Relaxed structures: Sn3Si13

One point defect at a time was put into Sn3Si13: Si vacancy (site 6 of 13); Si vacancy (site 12 of 13); Sn vacancy (site 1 of 3). The perfect cell has 48 atoms. Its lattice was held, and the atoms relaxed.

Sn3Si13 (Cm), relaxed in PBEsol:
{"group": "Cm", "cell": {"a": 6.895, "b": 3.981, "c": 26.263, "beta": 95.02}, "sites": [["Si", "2a", 0.0309, 0.5, 0.5926], ["Si", "2a", 0.0607, 0.5, 0.682], ["Si", "2a", 0.0642, 0, 0.1923], ["Si", "2a", 0.1551, 0.5, 0.9654], ["Si", "2a", 0.1584, 0, 0.4753], ["Si", "2a", 0.1849, 0.5, 0.0547], ["Si", "2a", 0.1882, 0, 0.5647], ["Si", "2a", 0.2792, 0.5, 0.3374], ["Si", "2a", 0.2824, 0, 0.8476], ["Si", "2a", 0.3126, 0, 0.9377], ["Si", "2a", 0.4066, 0, 0.2198], ["Si", "2a", 0.4367, 0, 0.3099], ["Si", "2a", 0.4399, 0.5, 0.8199], ["Sn", "2a", 0.0311, 0, 0.0933], ["Sn", "2a", 0.3121, 0.5, 0.4364], ["Sn", "2a", 0.407, 0.5, 0.7209]]}

Sn3Si13 (started in Cm), relaxed in r2SCAN:
{"group": "R3m", "cell": {"a": 3.995, "c": 78.653}, "sites": [["Si", "3a", 0, 0, 0.064], ["Si", "3a", 0, 0, 0.1584], ["Si", "3a", 0, 0, 0.1882], ["Si", "3a", 0, 0, 0.2824], ["Si", "3a", 0, 0, 0.3125], ["Si", "3a", 0, 0, 0.4067], ["Si", "3a", 0, 0, 0.4367], ["Si", "3a", 0, 0, 0.5309], ["Si", "3a", 0, 0, 0.5607], ["Si", "3a", 0, 0, 0.6552], ["Si", "3a", 0, 0, 0.6849], ["Si", "3a", 0, 0, 0.7793], ["Si", "3a", 0, 0, 0.9398], ["Sn", "3a", 0, 0, 0.031], ["Sn", "3a", 0, 0, 0.8124], ["Sn", "3a", 0, 0, 0.9068]]}

A neutral Si vacancy (site 6 of 13) in Sn3Si13 (Cm), 48-atom cell, relaxed in PBEsol:
47
Lattice="-5.9716 -3.4477 0 -5.9716 3.4477 0 1.9905 -1.1492 -26.1623" pbc="T T T"
Si -7.965 -0.003 -24.714
Si -3.98 0.004 -24.714
Si 0.004 -0.002 -24.715
Sn -5.971 -1.15 -23.671
Sn -1.99 -1.15 -23.671
Sn -3.981 2.299 -23.651
Si -5.97 -1.15 -21.065
Si -1.989 -1.15 -21.065
Si -3.979 2.297 -21.038
Si -3.979 -2.289 -20.32
Si -5.979 1.143 -20.32
Si -1.979 1.142 -20.321
Si -3.978 -2.297 -17.946
Si -5.972 1.146 -17.946
Si -1.984 1.145 -17.947
Si -7.976 -0.012 -17.215
Si -3.977 0.019 -17.215
Si 0.02 -0.012 -17.211
Sn -8.338 -0.223 -14.569
Sn 0.384 -0.222 -14.563
Sn -3.976 0.437 -14.569
Si -1.991 -1.152 -13.819
Si -5.969 -1.148 -13.819
Si -3.986 2.301 -11.692
Si -5.975 -1.147 -11.47
Si -1.995 -1.148 -11.47
Si -3.985 -2.335 -10.79
Si -5.942 1.171 -10.79
Si -2.028 1.171 -10.792
Si -3.984 -2.311 -8.437
Si -5.963 1.158 -8.437
Si -2.005 1.158 -8.439
Sn -7.959 0.004 -7.376
Sn -3.983 -0.005 -7.376
Sn -0.008 0.005 -7.374
Si -7.962 0.001 -4.764
Si -3.982 0 -4.764
Si -0.002 0.001 -4.763
Si -5.972 -1.148 -4.022
Si -1.992 -1.149 -4.022
Si -3.982 2.299 -4.024
Si -3.982 2.299 -1.651
Si -5.972 -1.148 -1.649
Si -1.992 -1.149 -1.649
Si -3.983 -2.299 -0.904
Si -1.99 1.149 -0.905
Si -5.972 1.151 -0.904

A neutral Si vacancy (site 6 of 13) in Sn3Si13 (Cm), 48-atom cell, relaxed in r2SCAN:
47
Lattice="-5.9929 -3.46 0 -5.9929 3.46 0 1.9976 -1.1533 -26.2175" pbc="T T T"
Si -7.993 -0.002 -24.768
Si -3.995 0.003 -24.768
Si 0.003 -0.002 -24.768
Sn -5.992 -1.154 -23.748
Sn -1.997 -1.154 -23.748
Sn -3.995 2.307 -23.733
Si -5.992 -1.154 -21.139
Si -1.997 -1.154 -21.139
Si -3.994 2.306 -21.116
Si -3.994 -2.297 -20.395
Si -6 1.147 -20.395
Si -1.988 1.148 -20.396
Si -3.994 -2.304 -18.02
Si -5.995 1.151 -18.02
Si -1.993 1.151 -18.02
Si -8.007 -0.012 -17.285
Si -3.993 0.02 -17.285
Si 0.02 -0.011 -17.284
Sn -8.347 -0.207 -14.637
Sn 0.36 -0.208 -14.636
Sn -3.994 0.413 -14.637
Si -5.992 -1.153 -13.825
Si -1.997 -1.154 -13.825
Si -3.997 2.308 -11.599
Si -5.995 -1.152 -11.473
Si -1.999 -1.152 -11.473
Si -3.997 -2.333 -10.77
Si -5.971 1.168 -10.77
Si -2.023 1.168 -10.77
Si -3.997 -2.313 -8.415
Si -5.988 1.158 -8.415
Si -2.006 1.158 -8.416
Sn -7.99 0.002 -7.376
Sn -3.997 -0.001 -7.376
Sn -0.003 0.002 -7.375
Si -7.991 0 -4.761
Si -3.996 0 -4.761
Si -0.001 0 -4.76
Si -5.993 -1.152 -4.021
Si -1.999 -1.153 -4.021
Si -3.996 2.307 -4.02
Si -5.993 -1.153 -1.648
Si -1.998 -1.154 -1.648
Si -3.995 2.307 -1.648
Si -3.996 -2.307 -0.902
Si -5.993 1.155 -0.902
Si -1.996 1.153 -0.902

A neutral Sn vacancy (site 1 of 3) in Sn3Si13 (Cm), 48-atom cell, relaxed in PBEsol:
47
Lattice="-5.9716 -3.4477 0 -5.9716 3.4477 0 1.9905 -1.1492 -26.1623" pbc="T T T"
Si -8.611 -0.366 -24.52
Si 0.655 -0.378 -24.524
Si -3.988 0.745 -24.52
Sn -5.975 -1.152 -23.901
Sn -1.99 -1.145 -23.901
Si -3.978 2.297 -21.473
Si -5.972 -1.151 -21.265
Si -1.989 -1.148 -21.265
Si -3.98 -2.332 -20.6
Si -5.942 1.165 -20.6
Si -2.018 1.165 -20.594
Si -3.98 -2.319 -18.212
Si -5.953 1.158 -18.212
Si -2.006 1.158 -18.209
Si -7.954 0.004 -17.467
Si -3.98 -0.009 -17.467
Si -0.005 0.003 -17.465
Sn -7.958 0.002 -14.846
Sn -3.981 -0.004 -14.846
Sn -0.002 0.001 -14.843
Si -5.972 -1.148 -13.769
Si -1.991 -1.15 -13.769
Si -3.979 2.298 -13.777
Si -1.992 -1.15 -11.406
Si -5.972 -1.148 -11.406
Si -3.98 2.298 -11.412
Si -3.984 -2.301 -10.652
Si -1.988 1.148 -10.652
Si -5.971 1.153 -10.652
Si -3.989 -2.304 -8.288
Si -1.983 1.145 -8.288
Si -5.971 1.159 -8.288
Sn -7.962 0 -7.23
Sn -3.981 0 -7.23
Sn 0 0 -7.189
Si -7.963 0 -4.615
Si -3.982 0 -4.615
Si -0.001 0 -4.555
Si -2.012 -1.161 -3.848
Si -5.972 -1.125 -3.848
Si -3.961 2.287 -3.848
Si -2.016 -1.163 -1.464
Si -5.973 -1.12 -1.464
Si -3.958 2.285 -1.464
Si -4.038 -2.329 -0.699
Si -1.936 1.118 -0.699
Si -5.973 1.214 -0.699
